Relaxed structures: Sn2ZnO3

In Sn2ZnO3, every Zn atom was replaced by Mg, Cu or Cd. Each began in the structure of Sn2ZnO3, and the atoms and the lattice relaxed within its symmetry.

Sn2CdO3 (P4/nmm), unstable to distortion according to a learned potential, relaxed in rev-vdW-DF2 (VASP):
{"group": "P4/nmm", "origin": 2, "cell": {"a": 4.009, "c": 14.261}, "sites": [["Cd", "2c", 0.25, 0.25, 0.939], ["O", "2a", 0.25, 0.75, 0], ["O", "4f", 0.25, 0.75, 0.3379], ["Sn", "2c", 0.25, 0.25, 0.4171], ["Sn", "2c", 0.25, 0.25, 0.7365]]}

Sn2CdO3 (P4/nmm), held on the lattice of Sn2ZnO3, relaxed in rev-vdW-DF2 (VASP):
{"group": "P4/nmm", "origin": 2, "cell": {"a": 3.901, "c": 13.625}, "sites": [["Cd", "2c", 0.25, 0.25, 0.9319], ["O", "2a", 0.25, 0.75, 0], ["O", "4f", 0.25, 0.75, 0.3421], ["Sn", "2c", 0.25, 0.25, 0.429], ["Sn", "2c", 0.25, 0.25, 0.7341]]}
